Orthorhombic AgZnCdTlS4 from first principles

AgZnCdTlS4 was modelled from AgCd2TlS4 (I-42m) by replacing 50% of the Cd by Zn in an ordered pattern, then rearranging the Zn and Cd atoms into a pattern of space group Aem2.

HSE06: hybrid DFT (VASP), gave the structure
r2SCAN: meta-GGA DFT (VASP), relaxed for itself

Computing times, on virtual CPUs of a shared AMD EPYC server
Method | k-points | One run
HSE06 (VASP) | 2×2×2 | not given
r2SCAN (VASP) | 4×4×3 | not given
mBJ (VASP) | 4×4×3 | not given
TASK (GPAW) | 4×4×3 | 18 min on 8 CPUs
CAM-B3LYP (VASP) | 2×2×2 | not given
One run is the wall time to compute the 16-atom cell from scratch, at fixed geometry with those k-points, plus any analysis of its bands, orbitals and charges, which differs between methods. Semilocal runs correct the energies, forces and stresses of HSE06 (VASP) for a coarse k-mesh, and a single run's time leaves them out.

Spin-orbit coupling is left out of the properties listed below, though the crystal holds Tl. The formation energy's elemental references include the S8 molecule. The HSE06 k-mesh is coarse, which can put its gap about 0.05 eV off.

Property | HSE06 | r2SCAN
Band gap (eV) | 1.42 | 0.68
Formation energy (eV/atom) | −0.512 | −0.542
Volume per atom (Å³) | 24.08 | 23.90

In HSE06 the gap is direct in this ordered cell; the valence edge is mainly S p and Ag d. CAM-B3LYP typically makes a semiconductor's gap 2.5 eV too wide. The hybrid CAM-B3LYP in the program VASP disagrees on the band gap, giving 4.01 eV. PBEsol in the program VASP disagrees on the band gap, giving 0.26 eV.

At 0 K, the machine-learned potential PET-OMat-S+D3(BJ) finds no imaginary vibration at the zone centre. In HSE06 another ordering, of space group C2, lies 4 meV/atom lower.

The crystal is orthorhombic (Aem2). Its primitive cell in extended XYZ format, in Å:
16
Lattice="-2.8867 2.8867 5.7467 2.8867 -2.8867 5.7467 5.806 5.806 0" pbc="T T T"
S 1.62 -1.282 4.232
S 1.474 4.344 4.232
S 1.535 1.535 1.634
S 4.426 4.426 7.113
S -1.282 1.62 4.232
S 4.344 1.474 4.232
S 1.543 1.543 7.381
S 4.458 4.458 1.366
Ag 0.151 0.151 5.755
Ag 2.927 2.927 0.008
Zn 2.982 0.096 2.893
Zn 0.096 2.982 2.893
Cd 5.886 2.999 8.618
Cd 2.999 5.886 8.618
Tl 0.161 0.161 0.004
Tl 2.917 2.917 5.751